Orthorhombic Cu4Mg2SiGeS8 from first principles

Cu4Mg2SiGeS8 was built from Cu2ZnGeS4 (I-42m) by replacing 50% of the Ge by Si in an ordered pattern, then replacing Zn by Mg.

Method
We optimised the atoms and lattice with plane-wave r2SCAN in VASP, keeping the symmetry. We then ran the hybrid HSE06 (VASP) on the result. For comparison we relaxed it with PBEsol (GPAW).

Computing times, on virtual CPUs of a shared AMD EPYC server
Method | k-points | One run
r2SCAN (VASP) | 4×4×3 | not given
r2SCAN (GPAW) | 4×4×3 | 11 min on 8 CPUs
PBEsol (GPAW) | 4×4×3 | 6.2 min on 2 CPUs
MS1 (VASP) | 4×4×3 | not given
HSE12s (VASP) | 2×2×2 | not given
HSE06 (VASP) | 2×2×2 | not given
One run is the wall time to compute the 16-atom cell from scratch, at fixed geometry with those k-points, plus any analysis of its bands, orbitals and charges, which differs between methods.

The formation energy's elemental references include the S8 molecule.

Structure
data_Cu4Mg2SiGeS8
_symmetry_space_group_name_H-M 'Amm2'
_symmetry_Int_Tables_number 38
_cell_length_a 7.644
_cell_length_b 7.648
_cell_length_c 10.333
_cell_angle_alpha 90
_cell_angle_beta 90
_cell_angle_gamma 90
loop_
_atom_site_label
_atom_site_fract_x
_atom_site_fract_y
_atom_site_fract_z
S1 0.2244 0 0.6258
S2 0.2659 0 0.1298
S3 0 0.225 0.3763
S4 0.5 0.2669 0.3684
Cu1 0.2471 0.2497 0.2498
Mg1 0 0 0.9992
Mg2 0.5 0 0.5005
Si1 0 0 0.5008
Ge1 0.5 0 0.9995

Properties
Band gap (eV): r2SCAN gives 1.38, HSE06 gives 2.34, PBEsol gives 0.99
Formation energy (eV/atom): r2SCAN gives −0.797, PBEsol gives −0.694
Volume per atom (Å³): r2SCAN gives 18.88, PBEsol gives 18.72
Harmonic-mean electron mass (m_e): r2SCAN gives 0.327, PBEsol gives 0.236
Harmonic-mean hole mass (m_e): r2SCAN gives 0.65, PBEsol gives 0.51

In r2SCAN the gap is direct; the valence edge is mainly Cu d and S p; the conduction edge is mainly S p, Ge s and S s.

Stability
At 0 K, the machine-learned potential SevenNet-l3i5 finds no imaginary vibration in a supercell of 64 atoms.